Trigonal Ru3Ir2Co from first principles

The starting structure is that of Ir (Fm-3m), with 1/2 of the Ir replaced by Ru and 1/6 of the Ir replaced by Co in one ordered arrangement.

Method
PBEsol: plane-wave DFT (GPAW), gave the structure
PET-OMat-S: machine-learned potential, relaxed for itself
r2SCAN: meta-GGA DFT (VASP), at the PBEsol geometry

Computing times, on virtual CPUs of a shared server
Method | k-points | One run
PBEsol (GPAW) | 15×15×3 | 2.2 min on 8 CPUs
r2SCAN (VASP) | 15×15×3 | not given
PET-OMat-S | n/a | under 1 s on 1 CPU
One run is the wall time to compute the 6-atom cell from scratch, at fixed geometry with those k-points, plus any analysis of its bands, orbitals and charges, which differs between methods.

The density of states is a broadened average over interpolated bands, and can be 20% or more from the value at the Fermi level itself. Bulk Ru3Ir2Co was computed with parallel spins. At its relaxed geometry under PBEsol, the lower of two antiparallel starts ends within 15 meV per magnetic atom, so the true order is left open. The k-mesh alone can make changes of about 3% in the density of states, so its trend here is hardly resolved.

Properties
Property | Method and value
Formation energy (eV/atom) | PBEsol gives 0.076, PET-OMat-S gives 0.082
Spin moment per atom (μB) | PBEsol gives 0.21, r2SCAN gives 0.38
Volume per atom (Å³) | PBEsol gives 13.18, PET-OMat-S gives 13.65
Bulk modulus (GPa) | PET-OMat-S gives 279
Density of states at E_F (states/eV per atom) | PBEsol gives 1.06, r2SCAN gives 0.98

It has no band gap in PBEsol, and the states at the Fermi level are mainly Ru d, Co d and Ir d.

Stability
At 0 K, PET-OMat-S finds no imaginary vibration at the zone centre. In PBEsol it is unstable against its elements.

Structure
The crystal is trigonal (P-3m1). Its primitive cell in POSCAR format:
Ru3Ir2Co
1.0
0 2.304 1.3302
0 -2.304 1.3302
12.8997 0 0
Co Ru Ir
1 3 2
Direct
0 0 0.5
0.6667 0.3333 0.3418
0 0 0
0.3333 0.6667 0.6582
0.3333 0.6667 0.1705
0.6667 0.3333 0.8295